Relaxed structures: Ce2HfO6

A uniaxial stress strained Ce2HfO6 along [0001]. Positive strain is tensile. Indices refer to the conventional cell of the ordered crystal (P-3m1). On the cubic axes of the simpler crystal in which Ce and Hf aren't told apart, [0001] is of the type <111>. The atoms and the rest of the lattice relaxed, so that the only stress is the imposed one.

Ce2HfO6 (P-3m1), unstable to distortion according to a learned potential, relaxed in r2SCAN (VASP):
{"group": "P-3m1", "cell": {"a": 3.767, "c": 9.115}, "sites": [["Ce", "2d", "1/3", "2/3", 0.3233], ["Hf", "1a", 0, 0, 0], ["O", "2c", 0, 0, 0.232], ["O", "2d", "1/3", "2/3", 0.068], ["O", "2d", "1/3", "2/3", 0.5884]]}

Ce2HfO6 (P-3m1), unstable to distortion according to a learned potential, relaxed in LDA (VASP):
{"group": "P-3m1", "cell": {"a": 3.722, "c": 8.995}, "sites": [["Ce", "2d", "1/3", "2/3", 0.3241], ["Hf", "1a", 0, 0, 0], ["O", "2c", 0, 0, 0.2334], ["O", "2d", "1/3", "2/3", 0.0679], ["O", "2d", "1/3", "2/3", 0.5875]]}

Ce2HfO6 (P-3m1), unstable to distortion according to a learned potential, relaxed in LAK (VASP):
{"group": "P-3m1", "cell": {"a": 3.803, "c": 9.205}, "sites": [["Ce", "2d", "1/3", "2/3", 0.3228], ["Hf", "1a", 0, 0, 0], ["O", "2c", 0, 0, 0.2309], ["O", "2d", "1/3", "2/3", 0.0679], ["O", "2d", "1/3", "2/3", 0.589]]}

Ce2HfO6 (P-3m1), -1% uniaxial strain along [0001], relaxed in r2SCAN (VASP):
{"group": "P-3m1", "cell": {"a": 3.78, "c": 9.024}, "sites": [["Ce", "2d", "1/3", "2/3", 0.3236], ["Hf", "1a", 0, 0, 0], ["O", "2c", 0, 0, 0.2329], ["O", "2d", "1/3", "2/3", 0.0673], ["O", "2d", "1/3", "2/3", 0.5883]]}

Ce2HfO6 (P-3m1), -1% uniaxial strain along [0001], relaxed in PBEsol (GPAW):
{"group": "P-3m1", "cell": {"a": 3.768, "c": 8.995}, "sites": [["Ce", "2d", "1/3", "2/3", 0.3247], ["Hf", "1a", 0, 0, 0], ["O", "2c", 0, 0, 0.2352], ["O", "2d", "1/3", "2/3", 0.068], ["O", "2d", "1/3", "2/3", 0.5876]]}

Ce2HfO6 (P-3m1), -1% uniaxial strain along [0001], relaxed in LDA (VASP):
{"group": "P-3m1", "cell": {"a": 3.735, "c": 8.907}, "sites": [["Ce", "2d", "1/3", "2/3", 0.3243], ["Hf", "1a", 0, 0, 0], ["O", "2c", 0, 0, 0.2343], ["O", "2d", "1/3", "2/3", 0.067], ["O", "2d", "1/3", "2/3", 0.5877]]}

Ce2HfO6 (P-3m1), -1% uniaxial strain along [0001], relaxed in LAK (VASP):
{"group": "P-3m1", "cell": {"a": 3.817, "c": 9.113}, "sites": [["Ce", "2d", "1/3", "2/3", 0.3231], ["Hf", "1a", 0, 0, 0], ["O", "2c", 0, 0, 0.2318], ["O", "2d", "1/3", "2/3", 0.0673], ["O", "2d", "1/3", "2/3", 0.5888]]}

Ce2HfO6 (P-3m1), -2% uniaxial strain along [0001], relaxed in r2SCAN (VASP):
{"group": "P-3m1", "cell": {"a": 3.794, "c": 8.933}, "sites": [["Ce", "2d", "1/3", "2/3", 0.3239], ["Hf", "1a", 0, 0, 0], ["O", "2c", 0, 0, 0.2339], ["O", "2d", "1/3", "2/3", 0.0665], ["O", "2d", "1/3", "2/3", 0.5883]]}

Ce2HfO6 (P-3m1), -2% uniaxial strain along [0001], relaxed in PBEsol (GPAW):
{"group": "P-3m1", "cell": {"a": 3.782, "c": 8.904}, "sites": [["Ce", "2d", "1/3", "2/3", 0.3249], ["Hf", "1a", 0, 0, 0], ["O", "2c", 0, 0, 0.2362], ["O", "2d", "1/3", "2/3", 0.0671], ["O", "2d", "1/3", "2/3", 0.5877]]}

Ce2HfO6 (P-3m1), -2% uniaxial strain along [0001], relaxed in LDA (VASP):
{"group": "P-3m1", "cell": {"a": 3.749, "c": 8.817}, "sites": [["Ce", "2d", "1/3", "2/3", 0.3244], ["Hf", "1a", 0, 0, 0], ["O", "2c", 0, 0, 0.2354], ["O", "2d", "1/3", "2/3", 0.066], ["O", "2d", "1/3", "2/3", 0.5879]]}

Ce2HfO6 (P-3m1), -2% uniaxial strain along [0001], relaxed in LAK (VASP):
{"group": "P-3m1", "cell": {"a": 3.831, "c": 9.021}, "sites": [["Ce", "2d", "1/3", "2/3", 0.3234], ["Hf", "1a", 0, 0, 0], ["O", "2c", 0, 0, 0.2328], ["O", "2d", "1/3", "2/3", 0.0665], ["O", "2d", "1/3", "2/3", 0.5886]]}

Ce2HfO6 (P-3m1), -3% uniaxial strain along [0001], relaxed in r2SCAN (VASP):
{"group": "P-3m1", "cell": {"a": 3.809, "c": 8.842}, "sites": [["Ce", "2d", "1/3", "2/3", 0.3241], ["Hf", "1a", 0, 0, 0], ["O", "2c", 0, 0, 0.235], ["O", "2d", "1/3", "2/3", 0.0656], ["O", "2d", "1/3", "2/3", 0.5884]]}

Ce2HfO6 (P-3m1), -3% uniaxial strain along [0001], relaxed in PBEsol (GPAW):
{"group": "P-3m1", "cell": {"a": 3.796, "c": 8.813}, "sites": [["Ce", "2d", "1/3", "2/3", 0.325], ["Hf", "1a", 0, 0, 0], ["O", "2c", 0, 0, 0.2373], ["O", "2d", "1/3", "2/3", 0.066], ["O", "2d", "1/3", "2/3", 0.588]]}

Ce2HfO6 (P-3m1), -3% uniaxial strain along [0001], relaxed in LDA (VASP):
{"group": "P-3m1", "cell": {"a": 3.763, "c": 8.727}, "sites": [["Ce", "2d", "1/3", "2/3", 0.3245], ["Hf", "1a", 0, 0, 0], ["O", "2c", 0, 0, 0.2365], ["O", "2d", "1/3", "2/3", 0.065], ["O", "2d", "1/3", "2/3", 0.5882]]}

Ce2HfO6 (P-3m1), -3% uniaxial strain along [0001], relaxed in LAK (VASP):
{"group": "P-3m1", "cell": {"a": 3.846, "c": 8.929}, "sites": [["Ce", "2d", "1/3", "2/3", 0.3237], ["Hf", "1a", 0, 0, 0], ["O", "2c", 0, 0, 0.2338], ["O", "2d", "1/3", "2/3", 0.0657], ["O", "2d", "1/3", "2/3", 0.5886]]}

Ce2HfO6 (P-3m1), -3% uniaxial strain along [0001], other dimensions held, relaxed in r2SCAN (VASP):
{"group": "P-3m1", "cell": {"a": 3.767, "c": 8.842}, "sites": [["Ce", "2d", "1/3", "2/3", 0.3242], ["Hf", "1a", 0, 0, 0], ["O", "2c", 0, 0, 0.2349], ["O", "2d", "1/3", "2/3", 0.066], ["O", "2d", "1/3", "2/3", 0.588]]}

Ce2HfO6 (P-3m1), -3% uniaxial strain along [0001], other dimensions held, relaxed in PBEsol (GPAW):
{"group": "P-3m1", "cell": {"a": 3.754, "c": 8.813}, "sites": [["Ce", "2d", "1/3", "2/3", 0.3251], ["Hf", "1a", 0, 0, 0], ["O", "2c", 0, 0, 0.2372], ["O", "2d", "1/3", "2/3", 0.0666], ["O", "2d", "1/3", "2/3", 0.5876]]}

Ce2HfO6 (P-3m1), -3% uniaxial strain along [0001], other dimensions held, relaxed in LDA (VASP):
{"group": "P-3m1", "cell": {"a": 3.722, "c": 8.727}, "sites": [["Ce", "2d", "1/3", "2/3", 0.3247], ["Hf", "1a", 0, 0, 0], ["O", "2c", 0, 0, 0.2363], ["O", "2d", "1/3", "2/3", 0.0655], ["O", "2d", "1/3", "2/3", 0.5877]]}

Ce2HfO6 (P-3m1), -3% uniaxial strain along [0001], other dimensions held, relaxed in LAK (VASP):
{"group": "P-3m1", "cell": {"a": 3.803, "c": 8.929}, "sites": [["Ce", "2d", "1/3", "2/3", 0.3238], ["Hf", "1a", 0, 0, 0], ["O", "2c", 0, 0, 0.2338], ["O", "2d", "1/3", "2/3", 0.0661], ["O", "2d", "1/3", "2/3", 0.5883]]}
